Relaxed structures: Cd2ZnSTe2

Films of Cd2ZnSTe2 with (010) faces were cut to different thicknesses. Each has the bulk's composition, and bare surfaces. Indices refer to the conventional cell of the ordered crystal (Cm). The in-plane lattice was held at the bulk's, and all atoms relaxed.

Cd2ZnSTe2 (Cm), relaxed in PBE (VASP):
{"group": "Cm", "cell": {"a": 14.54, "b": 4.414, "c": 6.24, "beta": 114.87}, "sites": [["Cd", "2a", 0.0043, 0, 0.9722], ["Cd", "2a", 0.3445, 0, 0.3607], ["S", "2a", 0.008, 0.5, 0.7488], ["Te", "2a", 0.1636, 0, 0.437], ["Te", "2a", 0.3274, 0.5, 0.0619], ["Zn", "2a", 0.1522, 0.5, 0.6694]]}

The (010) surface of Cd2ZnSTe2 (Cm), 4.4 Å film, relaxed in PBE (VASP):
12
Lattice="13.1919 0 0 -0.0587 6.2397 0 0 0 15.2071" pbc="T T F"
Te 8.862 1.639 6.084
Te 4.168 1.873 6.127
S 0.107 1.858 6.684
Cd 6.588 2.966 7.046
Cd 11.068 2.85 7.341
Zn 2.055 2.854 7.371
Zn 8.622 5.974 7.836
Cd 4.443 5.97 7.866
Cd -0.037 6.086 8.161
S 6.673 4.977 8.523
Te 2.237 4.758 9.123
Te 10.734 4.993 9.08

The (010) surface of Cd2ZnSTe2 (Cm), 6.6 Å film, relaxed in PBE (VASP):
18
Lattice="13.1919 0 0 -0.0587 6.2397 0 0 0 17.4143" pbc="T T F"
Te 4.278 1.647 6.208
Te 8.732 1.433 6.334
S 0.121 1.656 6.483
Cd 11.114 2.774 6.914
Zn 2.045 2.767 6.962
Cd 6.556 3.083 6.973
Cd 4.522 0.248 8.707
Zn 8.612 0.17 8.707
Cd 0.06 0.345 8.707
Te 2.173 4.726 8.707
Te 10.855 4.94 8.707
S 6.624 4.967 8.707
Cd 6.556 3.083 10.441
Zn 2.045 2.767 10.452
Cd 11.114 2.774 10.5
S 0.121 1.656 10.931
Te 8.732 1.433 11.08
Te 4.278 1.647 11.206

The (010) surface of Cd2ZnSTe2 (Cm), 8.8 Å film, relaxed in PBE (VASP):
24
Lattice="13.1919 0 0 -0.0587 6.2397 0 0 0 19.6214" pbc="T T F"
Te 4.245 1.687 6.145
Te 8.746 1.424 6.233
S 0.132 1.655 6.519
Cd 11.103 2.714 7.012
Zn 2.044 2.754 7.086
Cd 6.561 2.977 7.071
Zn 8.628 0.032 8.487
Cd 4.52 0.092 8.475
Cd 0.059 0.303 8.668
S 6.639 4.897 8.727
Te 10.87 4.877 8.769
Te 2.148 4.667 8.866
Te 8.773 1.547 10.755
S 0.072 1.777 10.895
Te 4.303 1.757 10.853
Cd 6.626 3.423 10.953
Zn 2.002 3.152 11.134
Cd 11.086 3.212 11.147
Zn 8.611 5.873 12.535
Cd 4.478 5.834 12.609
Cd 13.128 6.097 12.551
S 6.698 4.775 13.102
Te 2.12 4.544 13.389
Te 10.812 4.807 13.476
